Relaxed structures: Sr2Zr2O3S3

In Sr2Zr2O3S3, every S atom was replaced by Se or Te. Each began in the structure of Sr2Zr2O3S3, and the atoms and the lattice relaxed within its symmetry.

Sr2Zr2O3S3 (Pmmm), unstable to distortion according to a learned potential, relaxed in PBE (VASP):
{"group": "Pmmm", "cell": {"a": 4.744, "b": 5.14, "c": 8.147}, "sites": [["O", "1b", 0.5, 0, 0], ["O", "2q", 0, 0, 0.2483], ["S", "1d", 0.5, 0, 0.5], ["S", "1e", 0, 0.5, 0], ["S", "1g", 0, 0.5, 0.5], ["Sr", "2t", 0.5, 0.5, 0.2439], ["Zr", "1a", 0, 0, 0], ["Zr", "1c", 0, 0, 0.5]]}

Sr2Zr2O3Se3 (Pmmm), held on the lattice of Sr2Zr2O3S3, relaxed in PBE (VASP):
{"group": "Pmmm", "cell": {"a": 4.744, "b": 5.14, "c": 8.147}, "sites": [["O", "1b", 0.5, 0, 0], ["O", "2q", 0, 0, 0.2478], ["Se", "1d", 0.5, 0, 0.5], ["Se", "1e", 0, 0.5, 0], ["Se", "1g", 0, 0.5, 0.5], ["Sr", "2t", 0.5, 0.5, 0.2423], ["Zr", "1a", 0, 0, 0], ["Zr", "1c", 0, 0, 0.5]]}
